Computed properties of Ni2PtTe6 (R-3)

This crystal was modelled from PtTe2 (P-3m1) by replacing 66.7% of the Pt by Ni in an ordered pattern.

How was it computed?
We optimised the atoms and lattice with plane-wave PBEsol in VASP, keeping the symmetry. For comparison we relaxed it with the machine-learned potential PET-OMAD-S.

Computing times, on virtual CPUs of a shared Intel Xeon server
Method | k-points | One run
PBEsol (VASP) | 6×6×6 | not given
r2SCAN (VASP) | 6×6×6 | not given
PET-OMAD-S | n/a | under 1 s on 1 CPU
PBEsol+DMFT (w2dynamics) | 6×6×6 | 11 min on 8 CPUs
One run is the wall time to compute the 9-atom cell from scratch, at fixed geometry with those k-points, plus any analysis of its bands, orbitals and charges, which differs between methods. DMFT's k-points and times are for primitive cells, which can have fewer atoms, and one run covers its bands and all the iterations of its loop.

The properties listed below are for a state with no moment on Ni. The thermal expansion is from quasi-harmonic theory to first order, for the perfect crystal. Against 74 measured crystals, r2SCAN's mean coefficient was typically 10% off, and one time in ten 30% or more. PBEsol's was no worse, at 9% and 21%. The phonons were computed in supercells, with k-meshes of their own and a smearing of 0.3 eV. The heat capacity is that of harmonic phonons and any free electrons at the static lattice, with the work of expansion. Against 65 measured crystals, the heat capacity in r2SCAN or PBEsol was typically 1.5% off, and one time in ten 5% or more.

Where are the atoms?
The crystal is trigonal (R-3). Its primitive cell in extended XYZ format, in Å:
9
Lattice="-1.9532 -3.383 5.142 3.9063 0 5.142 -1.9532 3.383 5.142" pbc="T T T"
Te -1.872 -1.16 6.452
Te -0.069 2.202 6.452
Te 1.941 -1.041 6.452
Te 0.012 -2.342 8.974
Te 2.022 1.181 8.974
Te -2.034 1.16 8.974
Ni 0 0 0.015
Ni 0 0 5.127
Pt 0 0 10.284

What does the calculation predict?
Property | Method and value
Formation energy (eV/atom) | PBEsol gives −0.312
Volume per atom (Å³) | PBEsol gives 22.65, PET-OMAD-S gives 22.74
Mean linear thermal expansion coefficient at 300 K (10⁻⁶/K) | PBEsol gives 11.7
Heat capacity at constant pressure at 300 K (J/(K·mol of atoms)) | PBEsol gives 24.7

It has no band gap in PBEsol, and the states at the Fermi level are mainly Te p and Ni d. Dynamical mean-field theory (PBEsol+DMFT in w2dynamics; U = 8.5 eV and J = 0.93 eV on Ni d; a static U of 2 eV on Te p) describes the paramagnet at 600 K. Such results depend on U and J, and some true Mott insulators stay metals. The paramagnet is a Fermi liquid. It has a mass enhancement of 1.1 and no large unscreened d moment.

What is known of its stability?
At 0 K, PBEsol finds no imaginary vibration at the zone centre, though PET-OMAD-S finds it unstable, with imaginary vibration in a supercell of 72 atoms (down to 43i cm⁻¹). Its PBEsol energy of mixing from PtTe2 and NiTe2 in the P-3m1 structure is +6 meV/atom.